Relaxed structures: Sc2RuAu

The Au and Ru atoms of Sc2RuAu were arranged in different patterns on the sites that they share. All patterns used one cell of 16 atoms with 8 of these sites, and the atoms and the lattice relaxed.

Sc2RuAu (Pm-3m), relaxed in PBEsol (Quantum ESPRESSO):
{"group": "Pm-3m", "cell": {"a": 6.509}, "sites": [["Au", "1a", 0, 0, 0], ["Au", "3d", 0, 0, 0.5], ["Ru", "1b", 0.5, 0.5, 0.5], ["Ru", "3c", 0, 0.5, 0.5], ["Sc", "8g", 0.2585, 0.2585, 0.2585]]}

Sc2RuAu (P42/mmc), relaxed in PBEsol (Quantum ESPRESSO):
{"group": "P4_2/mmc", "cell": {"a": 6.543, "c": 6.441}, "sites": [["Au", "2a", 0, 0, 0], ["Au", "2c", 0, 0.5, 0], ["Ru", "2b", 0.5, 0.5, 0], ["Ru", "2d", 0, 0.5, 0.5], ["Sc", "8n", 0.259, 0.259, 0.25]]}

Sc2RuAu (P4/mmm), relaxed in r2SCAN (VASP):
{"group": "P4/mmm", "cell": {"a": 3.281, "c": 6.625}, "sites": [["Au", "1a", 0, 0, 0], ["Ru", "1b", 0, 0, 0.5], ["Sc", "2h", 0.5, 0.5, 0.2681]]}

Sc2RuAu (P4/mmm), relaxed in PBEsol (Quantum ESPRESSO):
{"group": "P4/mmm", "cell": {"a": 3.243, "c": 6.566}, "sites": [["Au", "1a", 0, 0, 0], ["Ru", "1b", 0, 0, 0.5], ["Sc", "2h", 0.5, 0.5, 0.2681]]}
